Relaxed structures: Mg2BiN

In Mg2BiN, every Bi atom was replaced by Y, In or Sb. Each began in the structure of Mg2BiN, and the atoms and the lattice relaxed within its symmetry.

Mg2BiN (R-3m), relaxed in optB86b-vdW (VASP):
{"group": "R-3m", "cell": {"a": 3.313, "c": 22.232}, "sites": [["Bi", "3a", 0, 0, 0], ["Mg", "6c", 0, 0, 0.212], ["N", "3b", 0, 0, 0.5]]}

Mg2BiN (R-3m), relaxed in r2SCAN+SOC (our DFT code):
{"group": "R-3m", "cell": {"a": 3.318, "c": 22.13}, "sites": [["Bi", "3a", 0, 0, 0], ["Mg", "6c", 0, 0, 0.2119], ["N", "3b", 0, 0, 0.5]]}

Mg2BiN (R-3m), relaxed in SCAN+rVV10 (VASP):
{"group": "R-3m", "cell": {"a": 3.286, "c": 22.115}, "sites": [["Bi", "3a", 0, 0, 0], ["Mg", "6c", 0, 0, 0.2118], ["N", "3b", 0, 0, 0.5]]}

Mg2BiN (R-3m), relaxed in HSE06 (our DFT code):
{"group": "R-3m", "cell": {"a": 3.293, "c": 22.261}, "sites": [["Bi", "3a", 0, 0, 0], ["Mg", "6c", 0, 0, 0.2117], ["N", "3b", 0, 0, 0.5]]}

Mg2BiN (R-3m), relaxed in HSE12+SOC (our DFT code):
{"group": "R-3m", "cell": {"a": 3.306, "c": 22.1}, "sites": [["Bi", "3a", 0, 0, 0], ["Mg", "6c", 0, 0, 0.2117], ["N", "3b", 0, 0, 0.5]]}

Mg2BiN (R-3m), relaxed in LDA (SIESTA):
{"group": "R-3m", "cell": {"a": 3.278, "c": 22.077}, "sites": [["Bi", "3a", 0, 0, 0], ["Mg", "6c", 0, 0, 0.2124], ["N", "3b", 0, 0, 0.5]]}

Mg2YN (R-3m), relaxed in PBEsol (our DFT code):
{"group": "R-3m", "cell": {"a": 3.264, "c": 24.349}, "sites": [["Mg", "6c", 0, 0, 0.2092], ["N", "3b", 0, 0, 0.5], ["Y", "3a", 0, 0, 0]]}

Mg2YN (R-3m), relaxed in optB86b-vdW (VASP):
{"group": "R-3m", "cell": {"a": 3.277, "c": 24.29}, "sites": [["Mg", "6c", 0, 0, 0.2094], ["N", "3b", 0, 0, 0.5], ["Y", "3a", 0, 0, 0]]}

Mg2YN (R-3m), relaxed in SCAN+rVV10 (VASP):
{"group": "R-3m", "cell": {"a": 3.266, "c": 24.438}, "sites": [["Mg", "6c", 0, 0, 0.2086], ["N", "3b", 0, 0, 0.5], ["Y", "3a", 0, 0, 0]]}

Mg2YN (R-3m), relaxed in HSE06 (our DFT code):
{"group": "R-3m", "cell": {"a": 3.286, "c": 24.733}, "sites": [["Mg", "6c", 0, 0, 0.208], ["N", "3b", 0, 0, 0.5], ["Y", "3a", 0, 0, 0]]}

Mg2YN (R-3m), relaxed in HSE12+SOC (our DFT code):
{"group": "R-3m", "cell": {"a": 3.282, "c": 24.763}, "sites": [["Mg", "6c", 0, 0, 0.2078], ["N", "3b", 0, 0, 0.5], ["Y", "3a", 0, 0, 0]]}

Mg2InN (R-3m), relaxed in optB86b-vdW (VASP):
{"group": "R-3m", "cell": {"a": 3.228, "c": 22.587}, "sites": [["In", "3a", 0, 0, 0], ["Mg", "6c", 0, 0, 0.2122], ["N", "3b", 0, 0, 0.5]]}

Mg2InN (R-3m), relaxed in SCAN+rVV10 (VASP):
{"group": "R-3m", "cell": {"a": 3.2, "c": 22.449}, "sites": [["In", "3a", 0, 0, 0], ["Mg", "6c", 0, 0, 0.2121], ["N", "3b", 0, 0, 0.5]]}

Mg2InN (R-3m), relaxed in HSE12+SOC (our DFT code):
{"group": "R-3m", "cell": {"a": 3.207, "c": 22.935}, "sites": [["In", "3a", 0, 0, 0], ["Mg", "6c", 0, 0, 0.2111], ["N", "3b", 0, 0, 0.5]]}

Mg2SbN (R-3m), unstable to distortion according to a learned potential, relaxed in PBEsol (our DFT code):
{"group": "R-3m", "cell": {"a": 3.241, "c": 21.846}, "sites": [["Mg", "6c", 0, 0, 0.2132], ["N", "3b", 0, 0, 0.5], ["Sb", "3a", 0, 0, 0]]}

Mg2SbN (R-3m), unstable to distortion according to a learned potential, relaxed in optB86b-vdW (VASP):
{"group": "R-3m", "cell": {"a": 3.26, "c": 21.851}, "sites": [["Mg", "6c", 0, 0, 0.2131], ["N", "3b", 0, 0, 0.5], ["Sb", "3a", 0, 0, 0]]}

Mg2SbN (R-3m), unstable to distortion according to a learned potential, relaxed in r2SCAN+SOC (our DFT code):
{"group": "R-3m", "cell": {"a": 3.252, "c": 21.856}, "sites": [["Mg", "6c", 0, 0, 0.2129], ["N", "3b", 0, 0, 0.5], ["Sb", "3a", 0, 0, 0]]}

Mg2SbN (R-3m), unstable to distortion according to a learned potential, relaxed in SCAN+rVV10 (VASP):
{"group": "R-3m", "cell": {"a": 3.233, "c": 21.779}, "sites": [["Mg", "6c", 0, 0, 0.2128], ["N", "3b", 0, 0, 0.5], ["Sb", "3a", 0, 0, 0]]}

Mg2SbN (R-3m), unstable to distortion according to a learned potential, relaxed in HSE06 (our DFT code):
{"group": "R-3m", "cell": {"a": 3.239, "c": 21.878}, "sites": [["Mg", "6c", 0, 0, 0.2128], ["N", "3b", 0, 0, 0.5], ["Sb", "3a", 0, 0, 0]]}

Mg2SbN (R-3m), unstable to distortion according to a learned potential, relaxed in HSE12+SOC (our DFT code):
{"group": "R-3m", "cell": {"a": 3.235, "c": 21.837}, "sites": [["Mg", "6c", 0, 0, 0.2128], ["N", "3b", 0, 0, 0.5], ["Sb", "3a", 0, 0, 0]]}

Mg2SbN (R-3m), unstable to distortion according to a learned potential, relaxed in LDA (SIESTA):
{"group": "R-3m", "cell": {"a": 3.226, "c": 21.71}, "sites": [["Mg", "6c", 0, 0, 0.2135], ["N", "3b", 0, 0, 0.5], ["Sb", "3a", 0, 0, 0]]}

Mg2SbN (R-3m), held on the lattice of Mg2BiN, relaxed in r2SCAN (our DFT code):
{"group": "R-3m", "cell": {"a": 3.308, "c": 22.269}, "sites": [["Mg", "6c", 0, 0, 0.2121], ["N", "3b", 0, 0, 0.5], ["Sb", "3a", 0, 0, 0]]}

Mg2SbN (R-3m), held on the lattice of Mg2BiN, relaxed in PBEsol (our DFT code):
{"group": "R-3m", "cell": {"a": 3.298, "c": 22.255}, "sites": [["Mg", "6c", 0, 0, 0.2125], ["N", "3b", 0, 0, 0.5], ["Sb", "3a", 0, 0, 0]]}

Mg2SbN (R-3m), held on the lattice of Mg2BiN, relaxed in optB86b-vdW (VASP):
{"group": "R-3m", "cell": {"a": 3.313, "c": 22.233}, "sites": [["Mg", "6c", 0, 0, 0.2124], ["N", "3b", 0, 0, 0.5], ["Sb", "3a", 0, 0, 0]]}

Mg2SbN (R-3m), held on the lattice of Mg2BiN, relaxed in SCAN+rVV10 (VASP):
{"group": "R-3m", "cell": {"a": 3.286, "c": 22.115}, "sites": [["Mg", "6c", 0, 0, 0.2121], ["N", "3b", 0, 0, 0.5], ["Sb", "3a", 0, 0, 0]]}

Mg2SbN (R-3m), held on the lattice of Mg2BiN, relaxed in HSE06 (our DFT code):
{"group": "R-3m", "cell": {"a": 3.293, "c": 22.261}, "sites": [["Mg", "6c", 0, 0, 0.2121], ["N", "3b", 0, 0, 0.5], ["Sb", "3a", 0, 0, 0]]}

Mg2SbN (R-3m), held on the lattice of Mg2BiN, relaxed in HSE12+SOC (our DFT code):
{"group": "R-3m", "cell": {"a": 3.306, "c": 22.1}, "sites": [["Mg", "6c", 0, 0, 0.2121], ["N", "3b", 0, 0, 0.5], ["Sb", "3a", 0, 0, 0]]}
